Ni2GaP (P21/c)

The starting structure is a calculated one from the Alexandria database (agm005749616).

Method
We optimised the atoms and lattice with plane-wave r2SCAN in our DFT code, keeping the symmetry. We then ran the hybrid HSE06 (our DFT code) on the result. For comparison we relaxed it with PBEsol (our DFT code) and the machine-learned potential MACE-MPA-0.

Computing times, on virtual CPUs of a shared AMD EPYC server
Method | k-points | One run
r2SCAN (our DFT code) | 5×5×6 | 2 min on 1 CPU
r2SCAN (VASP) | 5×5×6 | not given
PBEsol (our DFT code) | 5×5×6 | 76 s on 1 CPU
r2SCAN+rVV10 (our DFT code) | 5×5×6 | 63 s on 1 CPU
HSE06 (our DFT code) | 5×5×6 | 3.5 min on 8 CPUs
MACE-MPA-0 | n/a | under 1 s on 1 CPU
One run is the wall time to compute the 16-atom cell from scratch, at fixed geometry with those k-points, plus any analysis of its bands, orbitals and charges, which differs between methods.

The properties listed below are for a state with no moment on Ni. The formation energy's elemental references include orthorhombic P. HSE06 tends to make a metal's bands too wide and its moments too large, so a GGA is often nearer to measurement. The density of states is a broadened average over interpolated bands, and can be 20% or more from the value at the Fermi level itself.

Structure
Monoclinic, P21/c (No. 14), with a = 6.840 Å, b = 5.595 Å, c = 5.185 Å, β = 90.4°
P 4e (0.130, 0.434, 0.312)
Ni 4e (0.904, 0.302, 0.005), 4e (0.340, 0.308, 0.008)
Ga 4e (0.616, 0.389, 0.305)

Properties
Property | Method and value
Formation energy (eV/atom) | r2SCAN gives −0.479, PBEsol gives −0.545, MACE-MPA-0 gives −0.465
Volume per atom (Å³) | r2SCAN gives 12.40, PBEsol gives 12.23, MACE-MPA-0 gives 12.77
Bulk modulus (GPa) | PBEsol gives 162, MACE-MPA-0 gives 127
Density of states within 0.4 eV of E_F (states/eV per atom) | r2SCAN gives 0.31, HSE06 gives 0.22, PBEsol gives 0.33
Shear modulus (GPa) | PBEsol gives 63, MACE-MPA-0 gives 53
Debye temperature from elasticity (K) | PBEsol gives 424, MACE-MPA-0 gives 390
Highest phonon at Γ (cm⁻¹) | PBEsol gives 414, MACE-MPA-0 gives 367

It has no band gap in r2SCAN. It has none in HSE06 either.

Stability
At 0 K, PBEsol finds no imaginary vibration at the zone centre.